Relaxed structures: RuIr2NbO8

Shear strain was applied to RuIr2NbO8 between [100] and [010]. The strain is the decrease of the right angle between them, in hundredths of a radian. Indices refer to the conventional cell of the ordered crystal (Imm2). On the tetragonal axes of the simpler crystal in which Nb and Ru aren't told apart, [010] is of the type <100> and [100] is of the type <100>. Only the atoms relaxed in the strained cells.

RuIr2NbO8 (Imm2), +1.5% shear strain between [100] and [010], relaxed in PBEsol (VASP):
{"group": "C2", "cell": {"a": 9.136, "b": 6.158, "c": 6.451, "beta": 134.05}, "sites": [["Ir", "2a", 0, 0.4993, 0], ["Ir", "2b", 0, 0.2546, 0.5], ["Nb", "2b", 0, 0.7384, 0.5], ["O", "4c", 0.0023, 0.2486, 0.8078], ["O", "4c", 0.0026, 0.7516, 0.8103], ["O", "4c", 0.1933, 0.9957, 0.6906], ["O", "4c", 0.2048, 0.5077, 0.7021], ["Ru", "2a", 0, 0.0006, 0]]}

RuIr2NbO8 (Imm2), +3% shear strain between [100] and [010], relaxed in PBEsol (VASP):
{"group": "C2", "cell": {"a": 9.067, "b": 6.158, "c": 6.452, "beta": 133.61}, "sites": [["Ir", "2a", 0, 0.4993, 0], ["Ir", "2b", 0, 0.2546, 0.5], ["Nb", "2b", 0, 0.7383, 0.5], ["O", "4c", 0.0046, 0.2486, 0.81], ["O", "4c", 0.0051, 0.7516, 0.8128], ["O", "4c", 0.1934, 0.9957, 0.688], ["O", "4c", 0.205, 0.5077, 0.6994], ["Ru", "2a", 0, 0.0006, 0]]}

RuIr2NbO8 (Imm2), +4.5% shear strain between [100] and [010], relaxed in PBEsol (VASP):
{"group": "C2", "cell": {"a": 8.998, "b": 6.158, "c": 6.452, "beta": 133.18}, "sites": [["Ir", "2a", 0, 0.4993, 0], ["Ir", "2b", 0, 0.2546, 0.5], ["Nb", "2b", 0, 0.7384, 0.5], ["O", "4c", 0.0068, 0.2486, 0.812], ["O", "4c", 0.0075, 0.7516, 0.815], ["O", "4c", 0.1936, 0.9957, 0.6858], ["O", "4c", 0.2051, 0.5076, 0.697], ["Ru", "2a", 0, 0.0006, 0]]}
